Computed properties of AlIn5Sb6 (P31m)

AlIn5Sb6 was derived from InSb (P63mc) by replacing 16.7% of the In by Al in an ordered pattern.

How was it computed?
Structure relaxed by r2SCAN in the program VASP. Relaxed separately: the hybrid HSE06 (VASP) and PBEsol (VASP).

Computing times, on virtual CPUs of a shared Intel Xeon server
Method | k-points | One run
r2SCAN (VASP) | 3×4×4 | 4.2 min on 2 CPUs
PBEsol (VASP) | 3×4×4 | 3.1 min on 1 CPU
mBJ (VASP) | 3×4×4 | 3.9 min on 1 CPU
HSE06 (VASP) | 2×2×2 | 2.9 min on 16 CPUs
PBEsol0 (VASP) | 2×2×2 | 3.8 min on 16 CPUs
One run is the wall time to compute the 12-atom cell from scratch, at fixed geometry with those k-points, plus any analysis of its bands, orbitals and charges, which differs between methods. Semilocal runs correct the energies, forces and stresses of HSE06 (VASP) and PBEsol0 (VASP) for a coarse k-mesh, and a single run's time leaves them out.

Spin-orbit coupling is left out of the properties listed below, though the crystal holds Sb. The HSE06 k-mesh is coarse, which can put its gap about 0.1 eV off.

Where are the atoms?
data_AlIn5Sb6
_symmetry_space_group_name_H-M 'P31m'
_symmetry_Int_Tables_number 157
_cell_length_a 7.924
_cell_length_b 7.924
_cell_length_c 7.54
_cell_angle_alpha 90
_cell_angle_beta 90
_cell_angle_gamma 120
loop_
_atom_site_label
_atom_site_fract_x
_atom_site_fract_y
_atom_site_fract_z
Al1 0 0 0.0015
In1 0.3333 0.6667 0.0002
In2 0 0.6715 0.4994
Sb1 0 0 0.6445
Sb2 0.3333 0.6667 0.6233
Sb3 0 0.681 0.1222

What is known of its stability?
At 0 K, PBEsol finds no imaginary vibration at the zone centre.

What does the calculation predict?
Property | Method and value
Band gap (eV) | r2SCAN gives 0.34, HSE06 gives 0.62, PBEsol gives 0.00
Formation energy (eV/atom) | r2SCAN gives −0.235, HSE06 gives −0.227, PBEsol gives −0.068
Volume per atom (Å³) | r2SCAN gives 34.17, HSE06 gives 33.97, PBEsol gives 33.70
Bulk modulus (GPa) | r2SCAN gives 46, PBEsol gives 43

In r2SCAN the valence edge is mainly Sb p; the conduction edge is mainly In s and Sb s. The hybrid PBEsol0 in the program VASP disagrees on the band gap, giving 1.45 eV.